Relaxed structures: PdCuSi2Ge2

In PdCuSi2Ge2, one Si atom in 8 (10-fold site) was replaced by Ga, In or Sb. All runs used one cell of 24 atoms, in which the atoms and the lattice relaxed.

Ga substituting for Si (10-fold site) in PdCuSi2Ge2 (R3m), 1 in 8, relaxed in PBE:
{"group": "R3m", "cell": {"a": 8.435, "c": 19.878}, "sites": [["Cu", "3a", 0, 0, 0.5022], ["Cu", "9b", 0.0029, 0.5015, 0.5016], ["Ga", "3a", 0, 0, 0.1268], ["Ge", "3a", 0, 0, 0.3767], ["Ge", "3a", 0, 0, 0.8653], ["Ge", "9b", 0.1667, 0.3334, 0.2037], ["Ge", "9b", 0.1688, 0.3377, 0.7091], ["Pd", "3a", 0, 0, 0.993], ["Pd", "9b", 0.1672, 0.3344, 0.3342], ["Si", "3a", 0, 0, 0.6269], ["Si", "9b", 0.0003, 0.5002, 0.129], ["Si", "9b", 0.1675, 0.335, 0.9588]]}

In substituting for Si (10-fold site) in PdCuSi2Ge2 (R3m), 1 in 8, relaxed in PBE:
{"group": "R3m", "cell": {"a": 8.482, "c": 20.02}, "sites": [["Cu", "3a", 0, 0, 0.5021], ["Cu", "9b", 0.0106, 0.5053, 0.5022], ["Ge", "3a", 0, 0, 0.3771], ["Ge", "3a", 0, 0, 0.8643], ["Ge", "9b", 0.1676, 0.3352, 0.708], ["Ge", "9b", 0.1693, 0.3386, 0.2054], ["In", "3a", 0, 0, 0.127], ["Pd", "3a", 0, 0, 0.9896], ["Pd", "9b", 0.0001, 0.5001, 0.0013], ["Si", "3a", 0, 0, 0.6273], ["Si", "9b", 0.001, 0.5005, 0.1288], ["Si", "9b", 0.1676, 0.3353, 0.9586]]}

Sb substituting for Si (10-fold site) in PdCuSi2Ge2 (R3m), 1 in 8, relaxed in PBE:
{"group": "R3m", "cell": {"a": 8.572, "c": 19.79}, "sites": [["Cu", "3a", 0, 0, 0.5004], ["Cu", "9b", 0.0148, 0.5074, 0.5019], ["Ge", "3a", 0, 0, 0.3745], ["Ge", "3a", 0, 0, 0.8677], ["Ge", "9b", 0.0045, 0.5022, 0.3728], ["Ge", "9b", 0.1733, 0.3466, 0.2042], ["Pd", "3a", 0, 0, 0.9947], ["Pd", "9b", 0.0016, 0.5008, 0.0003], ["Sb", "3a", 0, 0, 0.1317], ["Si", "3a", 0, 0, 0.6275], ["Si", "9b", 0.0007, 0.5003, 0.1289], ["Si", "9b", 0.1668, 0.3335, 0.9597]]}
